Relaxed structures: LiGaO2

In LiGaO2, every Ga atom was replaced by Al, Ti or Ni. Each began in the structure of LiGaO2, and the atoms and the lattice relaxed within its symmetry.

LiTiO2 (R-3m), relaxed in PBEsol (VASP):
{"group": "R-3m", "cell": {"a": 2.878, "c": 14.816}, "sites": [["Li", "3a", 0, 0, 0], ["O", "6c", 0, 0, 0.2465], ["Ti", "3b", 0, 0, 0.5]]}

LiTiO2 (R-3m), held on the lattice of LiGaO2, relaxed in PBEsol (VASP):
{"group": "R-3m", "cell": {"a": 2.916, "c": 14.43}, "sites": [["Li", "3a", 0, 0, 0], ["O", "6c", 0, 0, 0.2471], ["Ti", "3b", 0, 0, 0.5]]}
